NaLiTe (P-62m)

The starting structure is a calculated one from the Alexandria database (agm003602371).

How was it computed?
PBEsol: plane-wave DFT (VASP), gave the structure
HSE06: hybrid DFT (VASP), at the PBEsol geometry
MACE-MPA-0: machine-learned potential, relaxed for itself
r2SCAN: meta-GGA DFT (VASP), relaxed for itself

Computing times, on virtual CPUs of a shared AMD EPYC server
Method | k-points | One run
PBEsol (VASP) | 4×4×5 | 60 s on 1 CPU
r2SCAN (VASP) | 4×4×5 | 2.4 min on 1 CPU
HSE06 (VASP) | 2×2×3 | 1.8 min on 2 CPUs
DD-RSH-CAM (VASP) | 2×2×3 | 98 s on 2 CPUs
MACE-MPA-0 | n/a | under 1 s on 1 CPU
One run is the wall time to compute the 9-atom cell from scratch, at fixed geometry with those k-points, plus any analysis of its bands, orbitals and charges, which differs between methods. One run of DD-RSH-CAM (VASP) leaves out the run for its permittivity.

Spin-orbit coupling is left out of the properties listed below, though the crystal holds Te.

What does the calculation predict?
Property | Method and value
Band gap (eV) | PBEsol gives 2.21, HSE06 gives 3.15, r2SCAN gives 2.93
Formation energy (eV/atom) | PBEsol gives −0.966, MACE-MPA-0 gives −0.998, r2SCAN gives −1.167
Volume per atom (Å³) | PBEsol gives 24.00, MACE-MPA-0 gives 24.90, r2SCAN gives 24.51
Mean static permittivity | PBEsol gives 10.7
Bulk modulus (GPa) | MACE-MPA-0 gives 25
Harmonic-mean hole mass (m_e) | r2SCAN gives 0.79
Mean electronic permittivity | PBEsol gives 5.59
Highest TO phonon at Γ (cm⁻¹) | PBEsol gives 344, MACE-MPA-0 gives 313

In PBEsol the gap is direct; the valence edge is mainly Te p; the conduction edge is mainly Te s and Na s.

What has been measured?
A sample of this composition has been made, with a cell that fits Pnma (Hitzbleck et al., 1989).

What is known of its stability?
At 0 K, PBEsol finds no imaginary vibration at the zone centre.

Where are the atoms?
The crystal is hexagonal (P-62m). Its primitive cell in fractional coordinates:
a, b, c = 7.411, 7.411, 4.542 Å; α, β, γ = 90°, 90°, 120°
Li 0 0.2521 0.5
Li 0.2521 0 0.5
Li 0.7479 0.7479 0.5
Na 0 0.5729 0
Na 0.5729 0 0
Na 0.4271 0.4271 0
Te 0 0 0
Te 0.6667 0.3333 0.5
Te 0.3333 0.6667 0.5